Crystal record: Mg4ZnCdO6 (C2)

This crystal was derived from Mg2ZnO3 (C2/c; itself made from MgO by substitution) by replacing 50% of the Zn by Cd in an ordered pattern.

Method
VASP relaxed the cell in PBEsol, with PBE PAW potentials (O, Mg, Zn, Cd), a 520 eV cutoff, Gaussian smearing of 0.02 eV. That geometry also served for the hybrid HSE06 (Quantum ESPRESSO). A copy was also relaxed with the machine-learned potential MACE-MPA-0.

Computing times, on virtual CPUs of a shared Intel Xeon server
Method | k-points | One run
PBEsol (VASP) | 6×6×5 | not given
r2SCAN (Quantum ESPRESSO) | 6×6×5 | 3.3 min on 16 CPUs
HSE06 (Quantum ESPRESSO) | 3×3×3 | 14 min on 16 CPUs
ωB97X (VASP) | 3×3×3 | not given
MACE-MPA-0 | n/a | under 1 s on 1 CPU
One run is the wall time to compute the 12-atom cell from scratch, at fixed geometry with those k-points, plus any analysis of its bands, orbitals and charges, which differs between methods. Semilocal runs correct the energies, forces and stresses of ωB97X (VASP) for a coarse k-mesh, and a single run's time leaves them out.

The HSE06 k-mesh misses a band edge, which was reached by a step of 0.20 eV along the PBEsol bands.

Structure
The crystal is monoclinic (C2). Its primitive cell in fractional coordinates:
a, b, c = 5.292, 5.292, 5.299 Å; α, β, γ = 99.88°, 99.88°, 119.68°
O 0.3203 0.1491 0.0142
O 0.6758 0.862 0.0025
O 0.4962 0.9797 0.494
O 0.0203 0.5038 0.006
O 0.8509 0.6797 0.4858
O 0.138 0.3242 0.4975
Mg 0.9161 0.0839 0.75
Mg 0.2524 0.7476 0.75
Mg 0.0827 0.9173 0.25
Mg 0.749 0.251 0.25
Cd 0.5814 0.4186 0.75
Zn 0.417 0.583 0.25

Properties
Property | Method and value
Band gap (eV) | PBEsol gives 1.94, HSE06 gives 3.53
Formation energy (eV/atom) | PBEsol gives −2.252, MACE-MPA-0 gives −2.280
Volume per atom (Å³) | PBEsol gives 10.10, MACE-MPA-0 gives 10.43
Mean static permittivity | PBEsol gives 16.0

In PBEsol the gap is indirect; the valence edge is mainly O p. ωB97X typically makes a semiconductor's gap 4.2 eV too wide. The hybrid ωB97X in the program VASP disagrees on the band gap, giving 8.61 eV.

Stability
At 0 K, PBEsol finds no imaginary vibration at the zone centre. Its PBEsol energy of mixing from Mg2ZnO3 and Mg2CdO3 in the C2/c structure is +9 meV/atom.